Computed properties of CoCuF4 (P-421m)

CoCuF4 was built from CuF2 (Pnnm) by making a 2 + 2 superlattice of Cu and Co (001) planes. The last r2SCAN run on this cell left a force of 0.37 eV/Å and a stress of 1.1 GPa, so it isn't at rest in the electronic state that this run found.

Structure relaxed by r2SCAN in the program VASP. Relaxed separately: PBEsol (VASP) and the machine-learned potential PET-OMat-S.

Computing times, on virtual CPUs of a shared Intel Xeon server
Method | k-points | One run
r2SCAN (VASP) | 6×6×5 | not given
r2SCAN (GPAW) | 6×6×5 | 4.6 min on 8 CPUs
PBEsol (VASP) | 6×6×5 | not given
v2-sregTM (VASP) | 6×6×5 | not given
HSE06 (VASP) | 4×4×3 | not given
PET-OMat-S | n/a | under 1 s on 1 CPU
PBEsol+DMFT (w2dynamics) | 8×8×6 | not given
One run is the wall time to compute the 12-atom cell from scratch, at fixed geometry with those k-points, plus any analysis of its bands, orbitals and charges, which differs between methods. DMFT's k-points and times are for primitive cells, which can have fewer atoms, and one run covers its bands and all the iterations of its loop.

r2SCAN often misses the gap of magnetic compounds like this one. The density of states is a broadened average over interpolated bands, and can be 20% or more from the value at the Fermi level itself. Bulk CoCuF4 (2 + 2 superlattice) was computed with parallel spins. At its relaxed geometry under PBEsol, one antiparallel start ends within 15 meV per magnetic atom, so the true order is left open. A review of the runs doubts the spin moment per atom, density of states and band gap from v2-sregTM (VASP), as the run may have ended in a false, metastable or unconverged electronic or spin state.

The crystal is tetragonal (P-421m). Its primitive cell in extended XYZ format, in Å:
12
Lattice="0 -4.5772 0 -4.5772 0 0 0 0 -6.453" pbc="T T T"
F -3.212 -3.212 -6.382
F -3.212 -3.212 -3.273
F -1.365 -1.365 -6.382
F -1.365 -1.365 -3.273
F -0.923 -3.654 -4.911
F -0.924 -3.653 -1.567
F -3.654 -0.923 -4.911
F -3.653 -0.924 -1.567
Co 0 0 -0.009
Co -2.289 -2.289 -4.831
Cu 0 0 -3.248
Cu -2.289 -2.289 -1.592

At 0 K, PET-OMat-S finds it unstable against strain.

Property | r2SCAN | PBEsol | PET-OMat-S
Formation energy (eV/atom) | −2.046 | −1.593 | n/a
Spin moment per atom (μB) | 0.67 | 0.67 | n/a
Volume per atom (Å³) | 11.27 | 11.23 | 11.80
Density of states within 0.4 eV of E_F (states/eV per atom) | 0.37 | 0.75 | n/a

It has no band gap in r2SCAN, and the states at the Fermi level are mainly Co d and Cu d. Local-orbital vdW-DF-cx in the program SIESTA disagrees on the density of states within 0.4 eV of E_F, giving 0.99 states/eV per atom. Dynamical mean-field theory (PBEsol+DMFT in w2dynamics; U = 8.1 eV and J = 0.88 eV on Co d; U = 9.4 eV and J = 0.98 eV on Cu d; a static U of 12 eV on F p) describes the paramagnet at 600 K. Such results depend on U and J, and a gap is typically 0.6 eV off. The paramagnet is an insulator, whose states are 91% Co and Cu d just below the gap and 97% just above. It has a gap of about 6.1 eV and unscreened d moments of up to 2.9 μB.